Relaxed structures: Ba2PbSnF8

In Ba2PbSnF8, every F atom was replaced by H or Cl. Each began in the structure of Ba2PbSnF8, and the atoms and the lattice relaxed within its symmetry.

Ba2PbSnF8 (P4mm), unstable to distortion according to a learned potential, relaxed in PBE+D3(BJ) (VASP):
{"group": "P4mm", "cell": {"a": 4.488, "c": 10.624}, "sites": [["Ba", "1a", 0, 0, 0.6279], ["Ba", "1b", 0.5, 0.5, 0.361], ["F", "1a", 0, 0, 0.3212], ["F", "1b", 0.5, 0.5, 0.6855], ["F", "2c", 0, 0.5, 0.1782], ["F", "2c", 0, 0.5, 0.5009], ["F", "2c", 0, 0.5, 0.8277], ["Pb", "1a", 0, 0, 0.111], ["Sn", "1b", 0.5, 0.5, 0.8798]]}
